Relaxed structures: WSTe

A uniaxial stress strained WSTe along [1-100]. Positive strain is tensile. The atoms and the rest of the lattice relaxed, so that the only stress is the imposed one.

WSTe (P-6m2), relaxed in PBE+D3(BJ) (GPAW):
{"group": "P-6m2", "cell": {"a": 3.308, "c": 12.942}, "sites": [["S", "2g", 0, 0, 0.3822], ["Te", "2h", "1/3", "2/3", 0.147], ["W", "1a", 0, 0, 0], ["W", "1d", "1/3", "2/3", 0.5]]}

WSTe (P-6m2), +1% uniaxial strain along [1-100], relaxed in PBE+D3(BJ) (GPAW):
{"group": "Amm2", "cell": {"a": 12.929, "b": 3.297, "c": 5.786}, "sites": [["S", "4c", 0.3825, 0, 0.999], ["Te", "4c", 0.1469, 0, 0.6678], ["W", "2a", 0, 0, 0], ["W", "2b", 0.5, 0, 0.6663]]}

WSTe (P-6m2), +2% uniaxial strain along [1-100], relaxed in PBE+D3(BJ) (GPAW):
{"group": "Amm2", "cell": {"a": 12.912, "b": 3.289, "c": 5.843}, "sites": [["S", "4c", 0.3828, 0, 0.998], ["Te", "4c", 0.1468, 0, 0.669], ["W", "2a", 0, 0, 0], ["W", "2b", 0.5, 0, 0.666]]}

WSTe (P-6m2), +3% uniaxial strain along [1-100], relaxed in PBE+D3(BJ) (GPAW):
{"group": "Amm2", "cell": {"a": 12.891, "b": 3.282, "c": 5.901}, "sites": [["S", "4c", 0.3831, 0, 0.9971], ["Te", "4c", 0.1466, 0, 0.6701], ["W", "2a", 0, 0, 0.0001], ["W", "2b", 0.5, 0, 0.6655]]}

WSTe (P-6m2), +3% uniaxial strain along [1-100], other dimensions held, relaxed in PBE+D3(BJ) (GPAW):
{"group": "Amm2", "cell": {"a": 12.942, "b": 3.308, "c": 5.901}, "sites": [["S", "4c", 0.3837, 0, 0.9976], ["Te", "4c", 0.1457, 0, 0.6695], ["W", "2a", 0, 0, 0.0002], ["W", "2b", 0.5, 0, 0.6657]]}
